Relaxed structures: ZnSe

A uniaxial stress strained ZnSe along [110]. Positive strain is tensile. The atoms and the rest of the lattice relaxed, so that the only stress is the imposed one.

ZnSe (F-43m), -2.4% uniaxial strain along [110], relaxed in PBEsol (VASP):
{"group": "Imm2", "cell": {"a": 3.891, "b": 3.987, "c": 5.718}, "sites": [["Se", "2b", 0, 0.5, 0.2522], ["Zn", "2a", 0, 0, 0.4978]]}

ZnSe (F-43m), -1.2% uniaxial strain along [110], relaxed in PBEsol (VASP):
{"group": "Imm2", "cell": {"a": 3.939, "b": 3.987, "c": 5.678}, "sites": [["Se", "2b", 0, 0.5, 0.2511], ["Zn", "2a", 0, 0, 0.4989]]}

ZnSe (F-43m), +1.2% uniaxial strain along [110], relaxed in PBEsol (VASP):
{"group": "Imm2", "cell": {"a": 3.987, "b": 4.035, "c": 5.597}, "sites": [["Se", "2b", 0, 0.5, 0.749], ["Zn", "2a", 0, 0, 0.501]]}

ZnSe (F-43m), +2.4% uniaxial strain along [110], relaxed in PBEsol (VASP):
{"group": "Imm2", "cell": {"a": 3.988, "b": 4.082, "c": 5.556}, "sites": [["Se", "2b", 0, 0.5, 0.2521], ["Zn", "2a", 0, 0, 0.4979]]}

ZnSe (F-43m), +2.4% uniaxial strain along [110], other dimensions held, relaxed in PBEsol (VASP):
{"group": "Imm2", "cell": {"a": 3.987, "b": 4.082, "c": 5.638}, "sites": [["Se", "2b", 0, 0.5, 0.252], ["Zn", "2a", 0, 0, 0.498]]}
